Crystal record: Cd2SnSe2Te (I4/mmm)

This crystal was derived from Pb2SnSe2Te (I4/mmm; itself made from PbSe by substitution) by replacing Pb by Cd.

Method
Structure relaxed by LDA in the program VASP. Relaxed separately: the machine-learned potential MACE-MPA-0.

Computing times, on virtual CPUs of a shared server
Method | k-points | One run
LDA (VASP) | 9×9×9 | 2.5 min on 2 CPUs
r2SCAN (VASP) | 9×9×9 | 6.7 min on 4 CPUs
MACE-MPA-0 | n/a | under 1 s on 1 CPU
One run is the wall time to compute the 6-atom cell from scratch, at fixed geometry with those k-points, plus any analysis of its bands, orbitals and charges, which differs between methods.

A machine-learned potential finds that this structure, once disturbed, distorts and gains at least 34 meV per atom. The density of states is a broadened average over interpolated bands, and can be 20% or more from the value at the Fermi level itself.

Structure
data_Cd2SnSe2Te
_symmetry_space_group_name_H-M 'I4/mmm'
_symmetry_Int_Tables_number 139
_cell_length_a 4.154
_cell_length_b 4.154
_cell_length_c 17.13
_cell_angle_alpha 90
_cell_angle_beta 90
_cell_angle_gamma 90
loop_
_atom_site_label
_atom_site_fract_x
_atom_site_fract_y
_atom_site_fract_z
Se1 0 0 0.3311
Sn1 0 0 0.5
Te1 0 0 0
Cd1 0 0 0.173

Stability
At 0 K, MACE-MPA-0 finds it unstable, with imaginary vibration at the zone centre (down to 38i cm⁻¹).

Properties
Formation energy (eV/atom): LDA gives −0.342, MACE-MPA-0 gives −0.382
Volume per atom (Å³): LDA gives 24.64, MACE-MPA-0 gives 26.85
Density of states at E_F (states/eV per atom): LDA gives 0.24

It has no band gap in LDA.